Crystal record: Mg2Pt2AlGa (P-6m2)

Mg2Pt2AlGa was modelled from MgPdGa (I4mm) by replacing Pd by Pt, then relaxing it anew from a structure of space group P63/mmc, then making a 1 + 1 superlattice of Ga and Al (0001) planes.

r2SCAN: meta-GGA DFT (VASP), gave the structure
PBEsol: plane-wave DFT (Quantum ESPRESSO), relaxed for itself
PET-OMat-S: machine-learned potential, relaxed for itself
HSE12: hybrid DFT (VASP), at the r2SCAN geometry

Computing times, on virtual CPUs of a shared Intel Xeon server
Method | k-points | One run
r2SCAN (VASP) | 10×10×6 | not given
r2SCAN (GPAW) | 10×10×6 | 72 s on 6 CPUs
PBEsol (Quantum ESPRESSO) | 10×10×6 | not given
revTPSS (VASP) | 10×10×6 | not given
HSE06 (VASP) | 10×10×6 | not given
HSE12 (VASP) | 10×10×6 | not given
PET-OMat-S | n/a | under 1 s on 1 CPU
One run is the wall time to compute the 6-atom cell from scratch, at fixed geometry with those k-points, plus any analysis of its bands, orbitals and charges, which differs between methods. HSE06 (VASP) takes its exact exchange from every second k-point along each axis. HSE12 (VASP) takes its exact exchange from every second k-point along each axis.

A machine-learned potential finds that this structure, once disturbed, distorts and gains at least 15 meV per atom. HSE12 tends to make a metal's bands too wide and its moments too large, so a GGA is often nearer to measurement. HSE12 is a refit of the screened hybrid HSE06, with more exact exchange. The density of states is a broadened average over interpolated bands, and can be 20% or more from the value at the Fermi level itself. The k-mesh alone can make changes of about 3% in the density of states, so its trend here is hardly resolved.

Property | r2SCAN | PBEsol | PET-OMat-S | HSE12
Formation energy (eV/atom) | −0.800 | −0.729 | −0.735 | n/a
Volume per atom (Å³) | 16.05 | 15.90 | 16.50 | n/a
Bulk modulus (GPa) | n/a | n/a | 110 | n/a
Density of states within 0.4 eV of E_F (states/eV per atom) | 0.29 | 0.30 | n/a | 0.24

It has no band gap in r2SCAN, and the states at the Fermi level are mainly Pt d and Pt p. It has none in HSE06 or HSE12 either.

At 0 K, PET-OMat-S finds it unstable, with imaginary vibration at the zone centre (down to 64i cm⁻¹).

The crystal is hexagonal (P-6m2). Its primitive cell in fractional coordinates:
a, b, c = 4.38, 4.38, 5.796 Å; α, β, γ = 90°, 90°, 120°
Mg 0 0 0.0013
Mg 0 0 0.4987
Al 0.3333 0.6667 0.75
Ga 0.6667 0.3333 0.25
Pt 0.3333 0.6667 0.25
Pt 0.6667 0.3333 0.75